Relaxed structures: CoNiAl2

In strained CoNiAl2, one Ni atom in 8 was replaced by Zn or Ga. All runs used one cell of 32 atoms, in which the atoms and the lattice normal to the strained plane relaxed.

CoNiAl2 (C2/m), under +0.5% of biaxial strain in the (001) plane, relaxed in PBEsol (VASP):
{"group": "C2/m", "cell": {"a": 5.731, "b": 11.535, "c": 2.796, "beta": 90.02}, "sites": [["Al", "4f", 0.25, 0.25, 0.5], ["Al", "4i", 0.2446, 0, 0.5], ["Co", "4g", 0, 0.1259, 0], ["Ni", "4g", 0, 0.3757, 0]]}

Zn substituting for Ni in CoNiAl2 (C2/m), under +0.5% of biaxial strain in the (001) plane, 1 in 8, spin-polarized, relaxed in PBEsol (VASP):
32
Lattice="3.89 5.1328 2.8219 -6.4403 0.0001 2.8219 2.5494 -5.1311 5.6418" pbc="T T T"
Al 0.627 -1.254 1.413
Al -0.637 1.2 1.442
Co -1.333 -0.662 2.821
Co -5.141 0.643 2.82
Co 1.295 0.644 2.821
Ni -2.551 1.92 2.819
Co 2.589 4.473 2.822
Al -1.953 -2.566 4.237
Al 0.571 -1.231 4.201
Al -3.226 -0.001 4.234
Al -0.621 1.257 4.229
Al 1.94 2.563 4.231
Al -4.438 2.536 4.268
Ni 0.031 -3.183 5.642
Zn 2.568 -1.922 5.642
Co -1.312 -0.637 5.643
Co 1.297 0.648 5.645
Ni 3.879 1.941 5.645
Ni -2.517 1.95 5.643
Ni 0.008 3.204 5.643
Ni -3.88 -1.925 5.662
Al -1.892 -2.592 7.015
Al -3.21 0.065 7.019
Al 0.573 -1.231 7.088
Al 3.23 0.061 7.092
Al -0.621 1.26 7.059
Ni 2.562 -1.927 8.445
Co -1.344 -0.666 8.464
Co 1.295 0.645 8.464
Al -0.637 1.203 9.841
Al 0.628 -1.253 9.869
Al 3.214 -0.004 9.87

Ga substituting for Ni in CoNiAl2 (C2/m), under +0.5% of biaxial strain in the (001) plane, 1 in 8, spin-polarized, relaxed in PBEsol (VASP):
32
Lattice="3.8901 5.1326 2.8354 -6.4402 -0.0001 2.8354 2.5496 -5.1315 5.6697" pbc="T T T"
Al 0.629 -1.253 1.422
Al -0.641 1.183 1.462
Co -1.344 -0.668 2.835
Co 1.292 0.642 2.835
Ni -2.552 1.917 2.833
Co 2.59 4.475 2.836
Al 0.556 -1.225 4.209
Al -0.619 1.258 4.248
Al -1.956 -2.567 4.258
Al -3.227 -0.004 4.255
Al -4.417 2.525 4.308
Al 1.938 2.563 4.25
Ni 0.052 -3.173 5.67
Ni -3.878 -1.925 5.701
Ga 2.578 -1.918 5.67
Co -1.31 -0.638 5.669
Co 1.299 0.644 5.673
Ni 3.876 1.941 5.673
Ni -2.499 1.959 5.67
Ni 0.008 3.204 5.67
Al -1.871 -2.606 7.028
Al -3.206 0.087 7.033
Al 0.555 -1.224 7.137
Al 3.233 0.084 7.147
Al -0.619 1.26 7.096
Co -2.593 -4.484 8.502
Ni 2.563 -1.926 8.474
Co -1.375 -0.682 8.505
Co 1.291 0.642 8.505
Al 0.629 -1.253 9.915
Al 3.212 -0.007 9.917
Al -0.641 1.183 9.873
